Relaxed structures: SnGeTe2

In SnGeTe2, every Te atom was replaced by S or Se. Each began in the structure of SnGeTe2, and the atoms and the lattice relaxed within its symmetry.

SnGeS2 (R-3m), unstable to distortion according to a learned potential, relaxed in PBEsol (GPAW):
{"group": "R-3m", "cell": {"a": 3.902, "c": 19.289}, "sites": [["Ge", "3a", 0, 0, 0], ["S", "6c", 0, 0, 0.2564], ["Sn", "3b", 0, 0, 0.5]]}
